Relaxed structures: SrCaRu2O6

Hydrostatic pressure was applied to SrCaRu2O6. The atoms and the lattice relaxed at each pressure.

SrCaRu2O6 (P4/mmm), spin-polarized, unstable to distortion according to a learned potential, relaxed in PBEsol:
{"group": "P4/mmm", "cell": {"a": 3.89, "c": 7.775}, "sites": [["Ca", "1d", 0.5, 0.5, 0.5], ["O", "1a", 0, 0, 0], ["O", "1b", 0, 0, 0.5], ["O", "4i", 0, 0.5, 0.2568], ["Ru", "2g", 0, 0, 0.2518], ["Sr", "1c", 0.5, 0.5, 0]]}

SrCaRu2O6 (P4/mmm), at 4 GPa, spin-polarized, relaxed in PBEsol:
{"group": "P4/mmm", "cell": {"a": 3.864, "c": 7.724}, "sites": [["Ca", "1d", 0.5, 0.5, 0.5], ["O", "1a", 0, 0, 0], ["O", "1b", 0, 0, 0.5], ["O", "4i", 0, 0.5, 0.257], ["Ru", "2g", 0, 0, 0.2518], ["Sr", "1c", 0.5, 0.5, 0]]}

SrCaRu2O6 (P4/mmm), at 8 GPa, spin-polarized, relaxed in PBEsol:
{"group": "P4/mmm", "cell": {"a": 3.841, "c": 7.677}, "sites": [["Ca", "1d", 0.5, 0.5, 0.5], ["O", "1a", 0, 0, 0], ["O", "1b", 0, 0, 0.5], ["O", "4i", 0, 0.5, 0.2571], ["Ru", "2g", 0, 0, 0.2517], ["Sr", "1c", 0.5, 0.5, 0]]}

SrCaRu2O6 (P4/mmm), at 12 GPa, spin-polarized, relaxed in PBEsol:
{"group": "P4/mmm", "cell": {"a": 3.819, "c": 7.633}, "sites": [["Ca", "1d", 0.5, 0.5, 0.5], ["O", "1a", 0, 0, 0], ["O", "1b", 0, 0, 0.5], ["O", "4i", 0, 0.5, 0.2574], ["Ru", "2g", 0, 0, 0.2517], ["Sr", "1c", 0.5, 0.5, 0]]}
